Relaxed structures: Ba2HF3

Films of Ba2HF3 with (11-20) faces were cut to different thicknesses. Each has the bulk's composition, and bare surfaces. Indices refer to the conventional cell of the ordered crystal (R3m). On the cubic axes of the simpler crystal in which H and F aren't told apart, (11-20) is of the type {110}. The in-plane lattice was held at the bulk's, and all atoms relaxed.

The (11-20) surface of Ba2HF3 (R3m), 4.4 Å film, relaxed in PBEsol (GPAW):
12
Lattice="7.5599 0.0006 0 -2.5246 7.1323 0 0 0 15.1844" pbc="T T F"
H 3.837 2.637 6.469
F -1.172 6.17 6.52
F 6.184 0.964 6.571
F 1.194 4.516 6.567
Ba 1.26 7.11 6.732
Ba -1.239 3.568 6.759
Ba 0.023 0.002 8.425
Ba 2.523 3.544 8.453
F 2.456 0.949 8.617
F 4.921 4.53 8.614
F 0.09 2.603 8.665
H 2.575 6.203 8.715

The (11-20) surface of Ba2HF3 (R3m), 6.6 Å film, relaxed in PBEsol (GPAW):
18
Lattice="7.5599 0.0006 0 -2.5246 7.1323 0 0 0 17.3688" pbc="T T F"
H 3.823 2.652 6.423
F 6.17 0.97 6.648
Ba -1.231 3.567 6.616
F 1.186 4.524 6.614
F -1.177 6.17 6.608
Ba 1.259 7.107 6.607
F 2.59 0.891 8.684
F 0.004 2.675 8.684
Ba 2.514 3.567 8.684
F 5.049 4.404 8.684
H 2.489 6.251 8.684
Ba -2.514 7.125 8.684
F 6.17 0.97 10.721
Ba -1.231 3.567 10.753
F 1.186 4.524 10.755
F -1.177 6.17 10.761
Ba 1.259 7.107 10.762
H 3.823 2.652 10.946

The (11-20) surface of Ba2HF3 (R3m), 8.7 Å film, relaxed in PBEsol (GPAW):
24
Lattice="7.5599 0.0006 0 -2.5246 7.1323 0 0 0 19.5531" pbc="T T F"
H 3.827 2.648 6.429
F 6.171 0.978 6.63
F 1.175 4.523 6.588
F -1.181 6.174 6.578
Ba 1.255 7.111 6.646
Ba -1.239 3.571 6.677
Ba 2.518 3.559 8.586
Ba -2.511 7.129 8.592
F 2.567 0.89 8.696
F 0.006 2.673 8.728
F 5.033 4.432 8.71
H 2.508 6.241 8.693
F 6.295 0.866 10.844
F -1.256 6.239 10.825
H 3.77 2.674 10.86
F 1.305 4.457 10.857
Ba -1.249 3.563 10.961
Ba 1.256 7.125 10.967
Ba 0.023 0.005 12.876
Ba 2.517 3.545 12.908
F 4.909 4.544 12.923
F 2.438 0.957 12.966
F 0.081 2.607 12.975
H 2.565 6.214 13.124
